Magnetic moments of CuCdVF6 (P-31c)

The starting structure is that of LiCdCoF6 (P-31c), with Co replaced by V, and Li replaced by Cu.

VASP relaxed the atoms and the lattice in PBE+U, with PBE PAW potentials (F, V_pv, Cu, Cd), a 520 eV cutoff, Gaussian smearing of 0.05 eV, U = 3.25 eV on V d and 5×5×3 k-points along the computed cell's own vectors. r2SCAN was run once at that geometry, with no U, from the same starting spins. The spins are collinear and spin–orbit coupling is left out, so no moment has an orbital part. An atom's moment is the part within a sphere round it, so the atoms' moments needn't add up to the cell's. In a test, such moments on V to Ni lay typically 0.2 to 0.4 μB from measured ordered moments. In a test, a search of spin orders like the one below ended with antiparallel spins for three in four known antiferromagnets, and with parallel ones for seven in eight ferromagnets.

Computing times, on virtual CPUs of a shared server
Method | k-points | Work | Runs | Total CPU time
PBE+U (VASP) | 5×5×3 | 1 cell of 18 atoms, relaxed | 5 | 5.1 h
r2SCAN (VASP) | 5×5×3 | 1 cell of 18 atoms, fixed geometry | 1 | 6.8 h
A total includes any relaxation, mostly from another method's geometry, and further runs for band edges, spin states, other properties or references, whose cells and meshes can differ.

In a metal, r2SCAN tends to overstate moments. The PBE+U formation energy is against the pure elements, each relaxed by the same method but with no U on V. It includes the fitted corrections of Wang et al. (2021) that the Materials Project uses: −0.462 eV for each F and −1.700 eV for each V. In a test on known compounds, such values lay typically 0.05 eV per atom from measured enthalpies, and over 0.18 in one case of ten. It doesn't show whether the crystal is stable against other compounds.

The crystal is trigonal, P-31c (No. 163), with a = 5.444 Å, c = 9.728 Å. These and the sites are of the conventional cell, and the computed one has 18 atoms.

Element | Site | Position | Spin moment in PBE+U (μB) | Spin moment in r2SCAN (μB)
F | 12i | 0.3621, 0.0308, 0.1344 | 0.00 | 0.00
V | 2d | 2/3, 1/3, 1/4 | 1.99 | 2.04
Cu | 2c | 1/3, 2/3, 1/4 | −0.09 | −0.19
Cd | 2b | 0, 0, 0 | 0.01 | 0.01

Property | Method and value
Net spin moment of the 18-atom cell | PBE+U gives 4.00 μB, r2SCAN gives 4.00 μB
Formation energy | PBE+U gives −2.488 eV/atom
Volume | PBE+U gives 13.87 Å³ per atom

In PBE+U the state given has parallel spins, and no gap or one of under 0.1 eV. Its spins started with sizes of 3 μB on V and 1 μB on Cu. The crystal was first relaxed from a start with parallel spins, and one other pattern of signs was then tried at that geometry. The first state is the one given. The other had antiparallel spins that cancel, and lay within 1 meV per atom of V of it, above or below. So small a difference leaves the true order open. The relaxation kept the symmetry of the atoms and their starting spins. Any distortions of under 0.02 Å were then averaged out.